Cd2SbPS6 (Cm)

The starting structure is that of ZnPS3 (C2/m), with half of the P replaced by Sb and Zn replaced by Cd in one ordered arrangement.

How was it computed?
The geometry is from PBE+D3(BJ) (VASP, 450 eV cutoff) under symmetry constraints. Single-point runs followed with the hybrid HSEsol (VASP). Values from the machine-learned potential PET-MAD-S 1.6+D3(BJ) follow a separate relaxation.

Computing times, on virtual CPUs of a shared server
Method | k-points | One run
PBE+D3(BJ) (VASP) | 5×5×4 | not given
GLLB-SC (GPAW) | 5×5×4 | 79 s on 4 CPUs
HSEsol (VASP) | 3×3×2 | not given
PET-MAD-S 1.6+D3(BJ) | n/a | under 1 s on 1 CPU
One run is the wall time to compute the 10-atom cell from scratch, at fixed geometry with those k-points, plus any analysis of its bands, orbitals and charges, which differs between methods.

Spin-orbit coupling is left out of the properties listed below, though the crystal holds Sb. The formation energy's elemental references include orthorhombic P and the S8 molecule.

What does the calculation predict?
Property | Method and value
Band gap (eV) | PBE+D3(BJ) gives 1.30, HSEsol gives 2.23
Formation energy (eV/atom) | PBE+D3(BJ) gives −0.372, PET-MAD-S 1.6+D3(BJ) gives −0.483
Volume per atom (Å³) | PBE+D3(BJ) gives 22.75, PET-MAD-S 1.6+D3(BJ) gives 23.11
Bulk modulus (GPa) | PET-MAD-S 1.6+D3(BJ) gives 31

In PBE+D3(BJ) the gap is indirect; the valence edge is mainly S p.

What is known of its stability?
At 0 K, PET-MAD-S 1.6+D3(BJ) finds no imaginary vibration in a supercell of 80 atoms.

Where are the atoms?
The crystal is monoclinic (Cm). Its primitive cell in POSCAR format:
Cd2SbPS6
1.0
3.1737 -5.5052 0.0094
3.1737 5.5052 0.0094
-2.0753 0 6.5052
P S Cd Sb
1 6 2 1
Direct
0.0619 0.0619 0.1839
0.548 0.9105 0.7288
0.0877 0.3984 0.2678
0.7784 0.7784 0.2694
0.2789 0.2789 0.7371
0.3984 0.0877 0.2678
0.9105 0.548 0.7288
0.6706 0.3332 0.0104
0.3332 0.6706 0.0104
0.9325 0.9325 0.7956